Relaxed structures: GaSe2

Sheets with different numbers of (010) layers were taken from layered GaSe2, stacked as in the bulk. Each sheet stands free in vacuum, and its atoms and in-plane lattice relaxed.

GaSe2 (P-1), relaxed in HSE06+D3 (VASP):
{"group": "P-1", "cell": {"a": 3.856, "b": 5.55, "c": 7.854, "alpha": 101.41, "beta": 96.73, "gamma": 97.59}, "sites": [["Ga", "2i", 0.2096, 0.4979, 0.3331], ["Se", "2i", 0.1627, 0.6858, 0.0927], ["Se", "2i", 0.3317, 0.7687, 0.6312]]}

GaSe2 (P-1), relaxed in r2SCAN+D3(BJ) (our DFT code):
{"group": "P-1", "cell": {"a": 3.851, "b": 5.293, "c": 7.827, "alpha": 100.54, "beta": 96.93, "gamma": 96.46}, "sites": [["Ga", "2i", 0.2128, 0.5023, 0.3329], ["Se", "2i", 0.162, 0.6959, 0.0885], ["Se", "2i", 0.3198, 0.7777, 0.6309]]}

A sheet of GaSe2 (P-1), 1 layer, relaxed in HSE06+D3 (VASP):
6
Lattice="3.8386 0.0574 0 -0.8549 7.7668 0 0 0 15.9141" pbc="T T F"
Se 2.157 2.767 6.471
Se 2.326 6.786 6.973
Ga 0.251 2.11 7.898
Ga 2.177 4.706 8.016
Se 0.102 0.031 8.941
Se 0.271 4.049 9.443

A sheet of GaSe2 (P-1), 1 layer, relaxed in rVV10 (our DFT code):
6
Lattice="3.8826 0.1276 0 -0.7237 7.8217 0 0 0 15.9141" pbc="T T F"
Se 2.251 2.812 6.438
Se 2.447 6.921 6.942
Ga 0.337 2.118 7.914
Ga 2.242 4.804 8
Se -0.592 7.824 8.972
Se 0.328 4.11 9.476

A sheet of GaSe2 (P-1), 1 layer, relaxed in r2SCAN+D3(BJ) (our DFT code):
6
Lattice="3.8251 0.0966 0 -0.7716 7.7018 0 0 0 15.9141" pbc="T T F"
Se 2.187 2.76 6.468
Se 2.373 6.772 6.967
Ga 0.296 2.093 7.902
Ga 2.194 4.7 8.012
Se 0.116 0.02 8.947
Se 0.302 4.032 9.446

A sheet of GaSe2 (P-1), 2 layers, relaxed in HSE06+D3 (VASP):
12
Lattice="3.8431 0.0344 0 -0.9032 7.7732 0 0 0 20.9593" pbc="T T F"
Se 2.193 2.835 6.304
Se 2.366 6.879 6.766
Ga 0.277 2.205 7.737
Ga 2.198 4.803 7.806
Se 0.21 0.105 8.751
Se 0.282 4.178 9.237
Se 1.558 1.621 11.722
Se 1.63 5.694 12.209
Ga 3.485 1.031 13.153
Ga 1.563 3.594 13.222
Se 2.413 6.727 14.193
Se 3.49 2.999 14.655

A sheet of GaSe2 (P-1), 2 layers, relaxed in rVV10 (our DFT code):
12
Lattice="3.9078 0.062 0 -0.8635 7.8745 0 0 0 20.9593" pbc="T T F"
Se 2.222 2.817 6.429
Se 2.442 6.969 6.861
Ga 0.275 2.18 7.909
Ga 2.186 4.86 7.915
Se 0.261 0.023 8.919
Se 0.241 4.233 9.4
Se 1.67 1.659 11.559
Se 1.65 5.87 12.04
Ga 3.633 1.094 13.044
Ga 1.636 3.713 13.05
Se 2.513 6.86 14.098
Se -0.31 3.075 14.53

A sheet of GaSe2 (P-1), 2 layers, relaxed in r2SCAN+D3(BJ) (our DFT code):
12
Lattice="3.8378 0.047 0 -0.8761 7.7326 0 0 0 20.9593" pbc="T T F"
Se 2.165 2.766 6.424
Se 2.377 6.818 6.854
Ga 0.251 2.148 7.866
Ga 2.149 4.753 7.897
Se 0.228 0.038 8.861
Se 0.237 4.142 9.339
Se 1.62 1.635 11.62
Se 1.628 5.739 12.099
Ga 3.545 1.071 13.062
Ga 1.605 3.629 13.094
Se 2.441 6.738 14.105
Se -0.308 3.011 14.536

A sheet of GaSe2 (P-1), 4 layers, relaxed in HSE06+D3 (VASP):
24
Lattice="3.8521 0.013 0 -0.9487 7.7973 0 0 0 31.0497" pbc="T T F"
Se 2.2 2.895 6.002
Se 2.362 6.942 6.464
Ga 0.274 2.275 7.432
Ga 2.209 4.863 7.504
Se 0.232 0.175 8.447
Se 0.284 4.25 8.931
Se 1.621 1.74 11.407
Se 1.698 5.841 11.858
Ga 3.545 1.15 12.84
Ga 1.614 3.74 12.866
Se 2.512 6.847 13.849
Se -0.315 3.138 14.298
Se 1.034 0.658 16.751
Se 1.111 4.759 17.201
Ga 2.958 0.068 18.183
Ga 1.026 2.659 18.21
Se 1.925 5.765 19.192
Se 2.951 2.068 19.643
Se -0.513 7.343 22.119
Se 0.488 3.621 22.602
Ga 1.414 6.742 23.546
Ga 0.446 1.52 23.618
Se 1.261 4.664 24.585
Se 2.372 0.914 25.047

A sheet of GaSe2 (P-1), 4 layers, relaxed in rVV10 (our DFT code):
24
Lattice="3.927 0.0253 0 -0.9426 7.9201 0 0 0 31.0497" pbc="T T F"
Se 2.181 2.78 6.451
Se 2.36 6.947 6.887
Ga 0.217 2.163 7.927
Ga 2.153 4.828 7.932
Se 0.237 0.005 8.94
Se 0.188 4.223 9.41
Se 1.669 1.691 11.537
Se 1.681 5.934 11.97
Ga 3.628 1.119 13.018
Ga 1.601 3.78 12.976
Se 2.603 6.889 14.034
Se -0.368 3.181 14.456
Se 1.113 0.678 16.594
Se 1.127 4.915 17.016
Ga 1.044 2.765 18.032
Ga 3.072 0.105 18.074
Se 2.049 5.87 19.079
Se 3.003 2.193 19.513
Se -0.385 7.556 21.64
Se 0.508 3.854 22.11
Ga 0.529 1.696 23.123
Ga 1.577 6.976 23.118
Se 1.37 4.857 24.163
Se 2.492 1.104 24.599

A sheet of GaSe2 (P-1), 4 layers, relaxed in r2SCAN+D3(BJ) (our DFT code):
24
Lattice="3.8461 0.0216 0 -0.9298 7.7576 0 0 0 31.0497" pbc="T T F"
Se 2.139 2.748 6.348
Se 2.325 6.809 6.78
Ga 0.216 2.145 7.788
Ga 2.128 4.738 7.818
Se 0.219 0.035 8.785
Se 0.205 4.142 9.258
Se 1.628 1.671 11.52
Se 1.669 5.806 11.95
Ga 1.587 3.699 12.941
Ga 3.548 1.108 12.965
Se 2.526 6.765 13.966
Se -0.339 3.115 14.385
Se 1.066 0.664 16.665
Se 1.118 4.793 17.084
Ga 2.986 0.101 18.109
Ga 1.025 2.692 18.085
Se 1.974 5.752 19.1
Se 2.945 2.129 19.53
Se -0.408 7.394 21.792
Se 0.508 3.743 22.265
Ga 1.515 6.82 23.232
Ga 0.511 1.634 23.261
Se 1.318 4.749 24.27
Se 2.434 1.052 24.702
